Crystal record: Ca2Ni3Ga (R-3m)

Ca2Ni3Ga was derived from Ca2Pd3Ga (R-3m) by replacing Pd by Ni.

How was it computed?
We optimised the atoms and lattice with plane-wave r2SCAN, keeping the symmetry. For comparison we relaxed it with the hybrid HSE06, PBEsol and the machine-learned potential SevenNet-l3i5.

Computing times, on virtual CPUs of a shared AMD EPYC server
Method | k-points | One run
r2SCAN | 9×9×9 | 60 s on 1 CPU
PBEsol | 9×9×9 | 34 s on 1 CPU
r2SCAN+rVV10 | 9×9×9 | 28 s on 1 CPU
HSE06 | 7×7×7 | 46 s on 4 CPUs
SevenNet-l3i5 | n/a | under 1 s on 1 CPU
PBEsol+DMFT (w2dynamics) | 10×10×10 | not given
One run is the wall time to compute the 6-atom cell from scratch, at fixed geometry with those k-points, plus any analysis of its bands, orbitals and charges, which differs between methods. DMFT's k-points and times are for primitive cells, which can have fewer atoms, and one run covers its bands and all the iterations of its loop.

The properties listed below are for a state with no moment on Ni. HSE06 tends to make a metal's bands too wide and its moments too large, so a GGA is often nearer to measurement. The density of states is a broadened average over interpolated bands, and can be 20% or more from the value at the Fermi level itself.

Where are the atoms?
The crystal is trigonal (R-3m). Its primitive cell in extended XYZ format, in Å:
6
Lattice="2.63 1.5184 4.0242 -2.63 1.5184 4.0242 0 -3.0368 4.0242" pbc="T T T"
Ca 0 0 4.527
Ca 0 0 7.546
Ga 0 0 0
Ni 0 -1.518 2.012
Ni 1.315 0.759 2.012
Ni -1.315 0.759 2.012

What does the calculation predict?
Property | r2SCAN | HSE06 | PBEsol | SevenNet-l3i5
Formation energy (eV/atom) | −0.272 | −0.256 | −0.314 | −0.337
Volume per atom (Å³) | 16.07 | 16.34 | 15.72 | 16.29
Bulk modulus (GPa) | 92 | 85 | 94 | 87
Density of states at E_F (states/eV per atom) | 0.51 | 0.39 | 0.52 | n/a
Shear modulus (GPa) | 38 | n/a | 40 | 37
Debye temperature from elasticity (K) | 343 | n/a | 352 | 341
Highest phonon at Γ (cm⁻¹) | n/a | n/a | 243 | 240

It has no band gap in r2SCAN. It has none in HSE06 either. Dynamical mean-field theory (PBEsol+DMFT in w2dynamics; U = 8.5 eV and J = 0.93 eV on Ni d) describes the paramagnet at 600 K. Such results depend on U and J. The paramagnet is a Fermi liquid. It has a mass enhancement of 1.2 and no large unscreened d moment.

What is known of its stability?
At 0 K, PBEsol finds no imaginary vibration at the zone centre.